Relaxed structures: GeSiO4

Biaxial strain was applied to GeSiO4 in the (001) plane. Positive strain is tensile. Indices refer to the conventional cell of the ordered crystal (Cc). The atoms and the rest of the lattice relaxed, so that the only stress is the imposed one.

GeSiO4 (Cc), +0.8% biaxial strain in the (001) plane, relaxed in PBE (GPAW) (doubtful):
{"group": "Cc", "cell": {"a": 5.159, "b": 8.951, "c": 8.491, "beta": 91.63}, "sites": [["Ge", "4a", 0.0704, 0.2893, 0.7125], ["O", "4a", 0.1471, 0.4485, 0.8281], ["O", "4a", 0.1564, 0.3162, 0.5153], ["O", "4a", 0.2424, 0.2695, 0.2141], ["O", "4a", 0.2652, 0.1425, 0.7904], ["Si", "4a", 0.0757, 0.3726, 0.3373]]}

GeSiO4 (Cc), +1.6% biaxial strain in the (001) plane, relaxed in PBE (GPAW) (doubtful):
{"group": "Cc", "cell": {"a": 5.2, "b": 9.022, "c": 8.47, "beta": 91.42}, "sites": [["Ge", "4a", 0.4297, 0.2097, 0.787], ["O", "4a", 0.232, 0.3531, 0.7089], ["O", "4a", 0.2535, 0.2287, 0.286], ["O", "4a", 0.3432, 0.1832, 0.9847], ["O", "4a", 0.36, 0.0502, 0.6725], ["Si", "4a", 0.4244, 0.1283, 0.1632]]}

GeSiO4 (Cc), +1.6% biaxial strain in the (001) plane, other dimensions held, relaxed in PBE (GPAW) (doubtful):
{"group": "Cc", "cell": {"a": 5.2, "b": 9.022, "c": 8.511, "beta": 91.84}, "sites": [["Ge", "4a", 0.0702, 0.2913, 0.7127], ["O", "4a", 0.1424, 0.451, 0.8263], ["O", "4a", 0.1543, 0.3171, 0.5157], ["O", "4a", 0.246, 0.2693, 0.2161], ["O", "4a", 0.2682, 0.1474, 0.79], ["Si", "4a", 0.076, 0.3709, 0.3369]]}
